BaSrHfSnO6 (P42/m)

BaSrHfSnO6 was modelled from Sr2ZrTiO6 (Amm2; itself made from PbZrO3 by substitution) by replacing Ti by Sn, then relaxing it anew from a structure of space group I4/m, then replacing 50% of the Sr by Ba in an ordered pattern, then replacing Zr by Hf, then rearranging the Ba and Sr atoms into a pattern of space group P42/m.

Method
VASP relaxed the cell in r2SCAN, with PBE PAW potentials (O, Sr_sv, Sn_d, Ba_sv_GW, Hf_pv), a 520 eV cutoff, Gaussian smearing of 0.02 eV. That geometry also served for the hybrid HSE06@PBE (GPAW).

Computing times, on virtual CPUs of a shared server
Method | k-points | One run
r2SCAN (VASP) | 4×4×3 | not given
r2SCAN (GPAW) | 4×4×3 | 15 min on 8 CPUs
LAK (VASP) | 4×4×3 | not given
HSE06@PBE (GPAW) | 2×2×2 | 3.5 min on 6 CPUs
One run is the wall time to compute the 20-atom cell from scratch, at fixed geometry with those k-points, plus any analysis of its bands, orbitals and charges, which differs between methods.

The HSE06@PBE k-mesh misses a band edge, which was reached by a step of 0.29 eV along the r2SCAN bands.

Structure
The crystal is tetragonal (P42/m). Its primitive cell in POSCAR format:
BaSrHfSnO6
1.0
-5.8075 0 0
0 -5.8075 0
0 0 8.249
O Sn Ba Sr Hf
12 2 2 2 2
Direct
0 0 0.75
0.5 0.5 0.25
0 0 0.25
0.5 0.5 0.75
0.7282 0.2282 0.5
0.2207 0.7212 0
0.7793 0.2788 0
0.2718 0.7718 0.5
0.7788 0.7207 0.5
0.2718 0.2282 0
0.7282 0.7718 0
0.2212 0.2793 0.5
0 0 0
0.5 0.5 0.5
0.5 0 0.25
0.5 0 0.75
0 0.5 0.75
0 0.5 0.25
0 0 0.5
0.5 0.5 0

Properties
Band gap (eV): r2SCAN gives 4.91, HSE06@PBE gives 5.87
Formation energy (eV/atom): r2SCAN gives −3.134
Volume per atom (Å³): r2SCAN gives 13.91

In r2SCAN the gap is direct in this ordered cell; the valence edge is mainly O p; the conduction edge is mainly Sn s and O s.

Stability
At 0 K, PBE in the program VASP finds it unstable, with imaginary vibration at the zone centre (down to 50i cm⁻¹). In r2SCAN another ordering, of space group P4/n, lies 2 meV/atom lower.